Relaxed structures: V5Mn6Si

Films of V5Mn6Si with (010) faces were cut to different thicknesses. Each has the bulk's composition, and bare surfaces. Indices refer to the conventional cell of the ordered crystal (Cmmm). The in-plane lattice was held at the bulk's, and all atoms relaxed.

V5Mn6Si (Cmmm), spin-polarized, relaxed in PBEsol:
{"group": "Cmmm", "cell": {"a": 3.995, "b": 11.987, "c": 5.651}, "sites": [["Mn", "4l", 0, 0.5, 0.2476], ["Mn", "8n", 0, 0.1677, 0.2498], ["Si", "2d", 0, 0, 0.5], ["V", "2a", 0, 0, 0], ["V", "4i", 0, 0.3328, 0], ["V", "4j", 0, 0.3371, 0.5]]}

The (010) surface of V5Mn6Si (Cmmm), 6.0 Å film, spin-polarized, relaxed in PBEsol (doubtful):
12
Lattice="5.651 0 0 0 3.9951 0 0 0 17.0195" pbc="T T F"
V 0 0 6.424
V 2.825 0 6.6
Mn 1.389 1.998 6.575
Mn 4.262 1.998 6.575
Mn 1.382 0 8.51
Mn 4.269 0 8.51
V 0 1.998 8.51
Si 2.825 1.998 8.51
V 2.825 0 10.42
Mn 1.389 1.998 10.445
Mn 4.262 1.998 10.445
V 0 0 10.595

The (010) surface of V5Mn6Si (Cmmm), 6.0 Å film, spin-polarized, relaxed in r2SCAN (doubtful):
12
Lattice="5.9588 0 0 0 4.203 0 0 0 17.0195" pbc="T T F"
V 0 0 6.331
V 2.979 0 6.495
Mn 1.472 2.102 6.457
Mn 4.487 2.102 6.457
Mn 1.458 0 8.51
Mn 4.501 0 8.51
V 0 2.102 8.51
Si 2.979 2.102 8.51
V 2.979 0 10.525
Mn 1.472 2.102 10.563
Mn 4.487 2.102 10.563
V 0 0 10.688

The (010) surface of V5Mn6Si (Cmmm), 12.0 Å film, spin-polarized, relaxed in PBEsol (doubtful):
24
Lattice="5.651 0 0 0 3.9951 0 0 0 23.0131" pbc="T T F"
V 0 0 6.457
V 2.825 0 6.616
Mn 1.396 1.998 6.58
Mn 4.255 1.998 6.58
Mn 1.394 0 8.495
Mn 4.257 0 8.495
V 0 1.998 8.504
Si 2.825 1.998 8.547
V 0 0 10.517
V 2.825 0 10.47
Mn 1.413 1.998 10.521
Mn 4.238 1.998 10.521
Mn 1.413 0 12.492
Mn 4.238 0 12.492
V 0 1.998 12.496
V 2.825 1.998 12.543
V 0 0 14.509
Si 2.825 0 14.467
Mn 1.394 1.998 14.518
Mn 4.257 1.998 14.518
Mn 1.396 0 16.433
Mn 4.255 0 16.433
V 2.825 1.998 16.397
V 0 1.998 16.556

The (010) surface of V5Mn6Si (Cmmm), 12.0 Å film, spin-polarized, relaxed in r2SCAN (doubtful):
24
Lattice="5.9588 0 0 0 4.203 0 0 0 23.0131" pbc="T T F"
V 0 0 6.146
V 2.979 0 6.289
Mn 1.484 2.102 6.319
Mn 4.475 2.102 6.319
Mn 1.465 0 8.325
Mn 4.494 0 8.325
V 0 2.102 8.355
Si 2.979 2.102 8.405
V 0 0 10.448
V 2.979 0 10.39
Mn 1.483 2.102 10.474
Mn 4.476 2.102 10.474
Mn 1.483 0 12.539
Mn 4.476 0 12.539
V 0 2.102 12.565
V 2.979 2.102 12.623
Si 2.979 0 14.608
V 0 0 14.658
Mn 1.465 2.102 14.688
Mn 4.494 2.102 14.688
Mn 1.484 0 16.694
Mn 4.475 0 16.694
V 2.979 2.102 16.724
V 0 2.102 16.867

The (010) surface of V5Mn6Si (Cmmm), 18.0 Å film, spin-polarized, relaxed in PBEsol (doubtful):
36
Lattice="5.651 0 0 0 3.9951 0 0 0 29.0068" pbc="T T F"
V 0 0 6.462
V 2.825 0 6.623
Mn 1.396 1.998 6.58
Mn 4.255 1.998 6.58
Mn 1.392 0 8.491
Mn 4.259 0 8.491
V 0 1.998 8.51
Si 2.825 1.998 8.55
V 0 0 10.528
V 2.825 0 10.474
Mn 1.413 1.998 10.516
Mn 4.237 1.998 10.516
Mn 1.411 0 12.49
Mn 4.24 0 12.49
V 0 1.998 12.508
V 2.825 1.998 12.552
V 0 0 14.503
Si 2.825 0 14.503
Mn 1.401 1.998 14.503
Mn 4.25 1.998 14.503
Mn 1.411 0 16.517
Mn 4.24 0 16.517
V 0 1.998 16.499
V 2.825 1.998 16.455
V 0 0 18.478
V 2.825 0 18.532
Mn 1.413 1.998 18.49
Mn 4.237 1.998 18.49
Mn 1.392 0 20.516
Mn 4.259 0 20.516
V 0 1.998 20.497
Si 2.825 1.998 20.457
V 2.825 0 22.384
Mn 1.396 1.998 22.427
Mn 4.255 1.998 22.427
V 0 0 22.545

The (010) surface of V5Mn6Si (Cmmm), 18.0 Å film, spin-polarized, relaxed in r2SCAN (doubtful):
36
Lattice="5.9588 0 0 0 4.203 0 0 0 29.0068" pbc="T T F"
V 0 0 5.975
V 2.979 0 6.12
Mn 1.485 2.102 6.155
Mn 4.474 2.102 6.155
Mn 1.467 0 8.16
Mn 4.492 0 8.16
V 0 2.102 8.189
Si 2.979 2.102 8.247
V 2.979 0 10.225
V 0 0 10.284
Mn 1.481 2.102 10.312
Mn 4.478 2.102 10.312
Mn 1.49 0 12.395
Mn 4.469 0 12.395
V 0 2.102 12.399
V 2.979 2.102 12.454
V 0 0 14.503
Si 2.979 0 14.503
Mn 1.469 2.102 14.503
Mn 4.49 2.102 14.503
Mn 1.49 0 16.612
Mn 4.469 0 16.612
V 0 2.102 16.608
V 2.979 2.102 16.553
V 0 0 18.723
Mn 1.481 2.102 18.694
Mn 4.478 2.102 18.694
V 2.979 0 18.781
Mn 1.467 0 20.847
Mn 4.492 0 20.847
V 0 2.102 20.818
Si 2.979 2.102 20.76
V 2.979 0 22.887
Mn 1.485 2.102 22.852
Mn 4.474 2.102 22.852
V 0 0 23.032
